Relaxed structures: C6H6

Hydrostatic pressure was applied to C6H6. The atoms and the lattice relaxed at each pressure.

C6H6 (P21/c), relaxed in LDA (VASP):
{"group": "P2_1/c", "cell": {"a": 5.366, "b": 5.356, "c": 7.433, "beta": 110.58}, "sites": [["C", "4e", 0.0795, 0.2013, 0.1254], ["C", "4e", 0.1847, 0.6778, 0.494], ["C", "4e", 0.2644, 0.0232, 0.1192], ["H", "4e", 0.1386, 0.1404, 0.7254], ["H", "4e", 0.3302, 0.6821, 0.9868], ["H", "4e", 0.4738, 0.0424, 0.2122]]}

C6H6 (P21/c), at 1 GPa, relaxed in HSE06+D3 (VASP) (doubtful: two programs disagree under rVV10):
{"group": "P2_1/c", "cell": {"a": 5.473, "b": 5.418, "c": 7.562, "beta": 110.32}, "sites": [["C", "4e", 0.0802, 0.2006, 0.1206], ["C", "4e", 0.1787, 0.6784, 0.4944], ["C", "4e", 0.259, 0.0222, 0.1147], ["H", "4e", 0.1402, 0.1437, 0.7154], ["H", "4e", 0.3176, 0.6825, 0.9883], ["H", "4e", 0.4613, 0.0399, 0.2035]]}

C6H6 (P21/c), at 1 GPa, relaxed in rVV10 (our DFT code) (doubtful: two programs disagree under rVV10):
{"group": "P2_1/c", "cell": {"a": 5.412, "b": 5.385, "c": 7.491, "beta": 110.25}, "sites": [["C", "4e", 0.0812, 0.2037, 0.1224], ["C", "4e", 0.1823, 0.6812, 0.4951], ["C", "4e", 0.2636, 0.0225, 0.1172], ["H", "4e", 0.1419, 0.1384, 0.7184], ["H", "4e", 0.3239, 0.6779, 0.9893], ["H", "4e", 0.4692, 0.0407, 0.2078]]}

C6H6 (P21/c), at 1 GPa, relaxed in r2SCAN+D3(BJ) (our DFT code) (doubtful: two programs disagree under rVV10):
{"group": "P2_1/c", "cell": {"a": 5.385, "b": 5.344, "c": 7.473, "beta": 109.73}, "sites": [["C", "4e", 0.0808, 0.2035, 0.1218], ["C", "4e", 0.1811, 0.6821, 0.4945], ["C", "4e", 0.2621, 0.0214, 0.116], ["H", "4e", 0.1408, 0.139, 0.7176], ["H", "4e", 0.3217, 0.6763, 0.9881], ["H", "4e", 0.4664, 0.0387, 0.2057]]}

C6H6 (P21/c), at 1 GPa, relaxed in LDA (VASP):
{"group": "P2_1/c", "cell": {"a": 5.25, "b": 5.224, "c": 7.271, "beta": 109.8}, "sites": [["C", "4e", 0.0816, 0.2066, 0.1267], ["C", "4e", 0.1863, 0.6849, 0.4942], ["C", "4e", 0.2681, 0.0216, 0.1205], ["H", "4e", 0.142, 0.131, 0.728], ["H", "4e", 0.3329, 0.6693, 0.9867], ["H", "4e", 0.4805, 0.0398, 0.2146]]}

C6H6 (P21/c), at 2 GPa, relaxed in HSE06+D3 (VASP) (doubtful: two programs disagree under rVV10):
{"group": "P2_1/c", "cell": {"a": 5.346, "b": 5.307, "c": 7.432, "beta": 109.85}, "sites": [["C", "4e", 0.0812, 0.204, 0.1227], ["C", "4e", 0.1821, 0.6829, 0.4945], ["C", "4e", 0.2633, 0.0212, 0.1169], ["H", "4e", 0.1415, 0.1379, 0.7195], ["H", "4e", 0.3236, 0.6746, 0.9882], ["H", "4e", 0.4689, 0.0383, 0.2074]]}

C6H6 (P21/c), at 2 GPa, relaxed in rVV10 (our DFT code) (doubtful: two programs disagree under rVV10):
{"group": "P2_1/c", "cell": {"a": 5.315, "b": 5.288, "c": 7.357, "beta": 109.49}, "sites": [["C", "4e", 0.0818, 0.2088, 0.1221], ["C", "4e", 0.1845, 0.6859, 0.4958], ["C", "4e", 0.2663, 0.0229, 0.1177], ["H", "4e", 0.1427, 0.1294, 0.7183], ["H", "4e", 0.3278, 0.6694, 0.9903], ["H", "4e", 0.474, 0.0416, 0.2086]]}

C6H6 (P21/c), at 2 GPa, relaxed in r2SCAN+D3(BJ) (our DFT code) (doubtful: two programs disagree under rVV10):
{"group": "P2_1/c", "cell": {"a": 5.281, "b": 5.255, "c": 7.341, "beta": 109.27}, "sites": [["C", "4e", 0.0816, 0.207, 0.1232], ["C", "4e", 0.1838, 0.6861, 0.4949], ["C", "4e", 0.2656, 0.0209, 0.1178], ["H", "4e", 0.1419, 0.133, 0.7203], ["H", "4e", 0.3266, 0.6692, 0.9886], ["H", "4e", 0.4725, 0.038, 0.2089]]}

C6H6 (P21/c), at 2 GPa, relaxed in LDA (VASP):
{"group": "P2_1/c", "cell": {"a": 5.163, "b": 5.142, "c": 7.165, "beta": 109.23}, "sites": [["C", "4e", 0.0828, 0.2093, 0.128], ["C", "4e", 0.1877, 0.6896, 0.4941], ["C", "4e", 0.2708, 0.0198, 0.1218], ["H", "4e", 0.1436, 0.1265, 0.7309], ["H", "4e", 0.3354, 0.661, 0.9861], ["H", "4e", 0.4852, 0.0365, 0.2171]]}

C6H6 (P21/c), at 3 GPa, relaxed in HSE06+D3 (VASP):
{"group": "P2_1/c", "cell": {"a": 5.262, "b": 5.227, "c": 7.314, "beta": 109.45}, "sites": [["C", "4e", 0.0818, 0.2072, 0.1239], ["C", "4e", 0.1843, 0.6864, 0.4948], ["C", "4e", 0.2661, 0.0209, 0.1183], ["H", "4e", 0.1423, 0.1325, 0.7219], ["H", "4e", 0.3276, 0.6685, 0.9884], ["H", "4e", 0.4739, 0.038, 0.2101]]}

C6H6 (P21/c), at 3 GPa, relaxed in rVV10 (our DFT code):
{"group": "P2_1/c", "cell": {"a": 5.238, "b": 5.229, "c": 7.254, "beta": 109.21}, "sites": [["C", "4e", 0.0831, 0.2101, 0.1241], ["C", "4e", 0.1861, 0.6889, 0.4955], ["C", "4e", 0.2692, 0.0214, 0.1193], ["H", "4e", 0.1448, 0.1273, 0.7219], ["H", "4e", 0.3306, 0.6644, 0.9894], ["H", "4e", 0.479, 0.039, 0.2117]]}

C6H6 (P21/c), at 3 GPa, relaxed in r2SCAN+D3(BJ) (our DFT code):
{"group": "P2_1/c", "cell": {"a": 5.214, "b": 5.189, "c": 7.231, "beta": 109.07}, "sites": [["C", "4e", 0.0827, 0.2093, 0.1248], ["C", "4e", 0.1855, 0.6891, 0.4948], ["C", "4e", 0.2683, 0.0204, 0.1192], ["H", "4e", 0.1436, 0.1291, 0.7233], ["H", "4e", 0.3294, 0.6641, 0.988], ["H", "4e", 0.4773, 0.0372, 0.2115]]}

C6H6 (P21/c), at 3 GPa, relaxed in LDA (VASP):
{"group": "P2_1/c", "cell": {"a": 5.101, "b": 5.085, "c": 7.069, "beta": 108.79}, "sites": [["C", "4e", 0.0834, 0.2121, 0.1284], ["C", "4e", 0.1891, 0.6925, 0.4945], ["C", "4e", 0.2728, 0.0198, 0.1225], ["H", "4e", 0.1444, 0.1216, 0.7319], ["H", "4e", 0.3379, 0.6558, 0.9863], ["H", "4e", 0.4887, 0.0367, 0.2184]]}

C6H6 (P21/c), at 4 GPa, relaxed in HSE06+D3 (VASP):
{"group": "P2_1/c", "cell": {"a": 5.19, "b": 5.158, "c": 7.233, "beta": 109.1}, "sites": [["C", "4e", 0.0825, 0.2096, 0.1248], ["C", "4e", 0.186, 0.6897, 0.495], ["C", "4e", 0.2686, 0.0201, 0.1195], ["H", "4e", 0.1436, 0.1284, 0.7238], ["H", "4e", 0.3305, 0.6624, 0.9885], ["H", "4e", 0.4782, 0.0371, 0.2124]]}

C6H6 (P21/c), at 4 GPa, relaxed in rVV10 (our DFT code):
{"group": "P2_1/c", "cell": {"a": 5.188, "b": 5.167, "c": 7.176, "beta": 108.96}, "sites": [["C", "4e", 0.0836, 0.2123, 0.1252], ["C", "4e", 0.1873, 0.6915, 0.4954], ["C", "4e", 0.2709, 0.021, 0.1203], ["H", "4e", 0.1455, 0.1236, 0.7241], ["H", "4e", 0.3327, 0.6598, 0.9889], ["H", "4e", 0.4819, 0.0385, 0.2135]]}

C6H6 (P21/c), at 4 GPa, relaxed in r2SCAN+D3(BJ) (our DFT code):
{"group": "P2_1/c", "cell": {"a": 5.153, "b": 5.134, "c": 7.142, "beta": 108.7}, "sites": [["C", "4e", 0.0834, 0.2114, 0.1257], ["C", "4e", 0.1867, 0.6919, 0.4949], ["C", "4e", 0.2703, 0.0197, 0.1203], ["H", "4e", 0.1447, 0.1257, 0.7254], ["H", "4e", 0.3315, 0.6592, 0.9879], ["H", "4e", 0.4807, 0.036, 0.2135]]}

C6H6 (P21/c), at 4 GPa, relaxed in LDA (VASP):
{"group": "P2_1/c", "cell": {"a": 5.053, "b": 5.033, "c": 6.995, "beta": 108.47}, "sites": [["C", "4e", 0.0838, 0.2146, 0.1288], ["C", "4e", 0.1904, 0.695, 0.4946], ["C", "4e", 0.2746, 0.0198, 0.1231], ["H", "4e", 0.1449, 0.1175, 0.7329], ["H", "4e", 0.3401, 0.6515, 0.9861], ["H", "4e", 0.4917, 0.037, 0.2194]]}
